Relaxed structures: MgHgI2

One point defect at a time was put into MgHgI2: I vacancy; Hg vacancy. The perfect cell has 32 atoms. Its lattice was held, and the atoms relaxed.

MgHgI2 (P63/mmc), relaxed in HSE06 (our DFT code):
{"group": "P6_3/mmc", "cell": {"a": 4.162, "c": 24.584}, "sites": [["Hg", "2d", "1/3", "2/3", 0.75], ["I", "4f", "1/3", "2/3", 0.5676], ["Mg", "2a", 0, 0, 0]]}

MgHgI2 (P63/mmc), relaxed in LDA (CP2K) (doubtful: it relaxed to a cell whose proportions differ from the given one's by over 8%):
{"group": "P6_3/mmc", "cell": {"a": 4.054, "c": 21.37}, "sites": [["Hg", "2c", "1/3", "2/3", 0.25], ["I", "4f", "1/3", "2/3", 0.0795], ["Mg", "2a", 0, 0, 0]]}

A neutral I vacancy in MgHgI2 (P63/mmc), 32-atom cell, spin-polarized, relaxed in HSE06 (our DFT code):
{"group": "P3m1", "cell": {"a": 8.324, "c": 24.584}, "sites": [["Hg", "1a", 0, 0, 0.2334], ["Hg", "1c", "2/3", "1/3", 0.7512], ["Hg", "3d", 0.1877, 0.3754, 0.7504], ["Hg", "3d", 0.5213, 0.0426, 0.2494], ["I", "1a", 0, 0, 0.4319], ["I", "1c", "2/3", "1/3", 0.5672], ["I", "1c", "2/3", "1/3", 0.9353], ["I", "3d", 0.0001, 0.5, 0.432], ["I", "3d", 0.0009, 0.5004, 0.0691], ["I", "3d", 0.1666, 0.3333, 0.5672], ["I", "3d", 0.1673, 0.3347, 0.9329], ["Mg", "1b", "1/3", "2/3", 0.0016], ["Mg", "1b", "1/3", "2/3", 0.4997], ["Mg", "3d", 0.3261, 0.163, 0.001], ["Mg", "3d", 0.3333, 0.1667, 0.4996]]}

A neutral I vacancy in MgHgI2 (P63/mmc), 32-atom cell, spin-polarized, relaxed in PBEsol (our DFT code):
{"group": "P3m1", "cell": {"a": 8.176, "c": 22.561}, "sites": [["Hg", "1a", 0, 0, 0.2384], ["Hg", "1c", "2/3", "1/3", 0.7517], ["Hg", "3d", 0.203, 0.4059, 0.7524], ["Hg", "3d", 0.536, 0.0721, 0.2493], ["I", "1a", 0, 0, 0.4244], ["I", "1c", "2/3", "1/3", 0.5738], ["I", "1c", "2/3", "1/3", 0.9285], ["I", "3d", 0.0002, 0.5001, 0.4245], ["I", "3d", 0.0009, 0.5004, 0.0762], ["I", "3d", 0.1666, 0.3332, 0.574], ["I", "3d", 0.1672, 0.3345, 0.9257], ["Mg", "1b", "1/3", "2/3", 0.0011], ["Mg", "1b", "1/3", "2/3", 0.4995], ["Mg", "3d", 0.3271, 0.1635, 0.0013], ["Mg", "3d", 0.3332, 0.1666, 0.4992]]}

A neutral I vacancy in MgHgI2 (P63/mmc), 32-atom cell, spin-polarized, relaxed in r2SCAN (our DFT code):
{"group": "P3m1", "cell": {"a": 8.291, "c": 23.043}, "sites": [["Hg", "1a", 0, 0, 0.2344], ["Hg", "1c", "2/3", "1/3", 0.7517], ["Hg", "3d", 0.1981, 0.3962, 0.751], ["Hg", "3d", 0.5317, 0.0633, 0.25], ["I", "1a", 0, 0, 0.4261], ["I", "1c", "2/3", "1/3", 0.5722], ["I", "1c", "2/3", "1/3", 0.9306], ["I", "3d", 0.0001, 0.5001, 0.4265], ["I", "3d", 0.001, 0.5005, 0.0748], ["I", "3d", 0.1666, 0.3331, 0.5724], ["I", "3d", 0.1672, 0.3345, 0.9278], ["Mg", "1b", "1/3", "2/3", 0.0019], ["Mg", "1b", "1/3", "2/3", 0.4996], ["Mg", "3d", 0.3248, 0.1624, 0.0013], ["Mg", "3d", 0.3332, 0.1666, 0.4993]]}

A neutral Hg vacancy in MgHgI2 (P63/mmc), 32-atom cell, relaxed in HSE06 (our DFT code):
{"group": "P-6m2", "cell": {"a": 8.324, "c": 24.584}, "sites": [["Hg", "1f", "2/3", "1/3", 0.5], ["Hg", "3j", 0.5204, 0.0408, 0], ["Hg", "3k", 0.1859, 0.3717, 0.5], ["I", "2g", 0, 0, 0.1838], ["I", "2i", "2/3", "1/3", 0.319], ["I", "6n", 0, 0.5, 0.1838], ["I", "6n", 0.1667, 0.3333, 0.3191], ["Mg", "2h", "1/3", "2/3", 0.2515], ["Mg", "6n", 0.3333, 0.1666, 0.2514]]}

A neutral Hg vacancy in MgHgI2 (P63/mmc), 32-atom cell, relaxed in PBEsol (our DFT code):
{"group": "P-6m2", "cell": {"a": 8.176, "c": 22.561}, "sites": [["Hg", "1f", "2/3", "1/3", 0.5], ["Hg", "3j", 0.5002, 0.0004, 0], ["Hg", "3k", 0.1679, 0.3358, 0.5], ["I", "2g", 0, 0, 0.1745], ["I", "2i", "2/3", "1/3", 0.3237], ["I", "6n", 0.0001, 0.5, 0.1746], ["I", "6n", 0.1666, 0.3333, 0.3238], ["Mg", "2h", "1/3", "2/3", 0.2493], ["Mg", "6n", 0.3331, 0.1665, 0.2492]]}

A neutral Hg vacancy in MgHgI2 (P63/mmc), 32-atom cell, relaxed in r2SCAN (our DFT code):
{"group": "P-6m2", "cell": {"a": 8.291, "c": 23.043}, "sites": [["Hg", "1f", "2/3", "1/3", 0.5], ["Hg", "3j", 0.5327, 0.0655, 0], ["Hg", "3k", 0.1986, 0.3972, 0.5], ["I", "2g", 0, 0, 0.1775], ["I", "2i", "2/3", "1/3", 0.3234], ["I", "6n", 0.0001, 0.5001, 0.1777], ["I", "6n", 0.1666, 0.3332, 0.3236], ["Mg", "2h", "1/3", "2/3", 0.2508], ["Mg", "6n", 0.3332, 0.1666, 0.2505]]}

A neutral Hg vacancy in MgHgI2 (P63/mmc), 32-atom cell, relaxed in LDA (CP2K) (doubtful: it relaxed to a cell whose proportions differ from the given one's by over 8%):
{"group": "P-6m2", "cell": {"a": 8.107, "c": 21.37}, "sites": [["Hg", "1f", "2/3", "1/3", 0.5], ["Hg", "3j", 0.5404, 0.0808, 0], ["Hg", "3k", 0.2063, 0.4127, 0.5], ["I", "2g", 0, 0, 0.1687], ["I", "2i", "2/3", "1/3", 0.3277], ["I", "6n", 0.0007, 0.5004, 0.1688], ["I", "6n", 0.1665, 0.333, 0.3285], ["Mg", "2h", "1/3", "2/3", 0.2491], ["Mg", "6n", 0.3332, 0.1666, 0.2482]]}
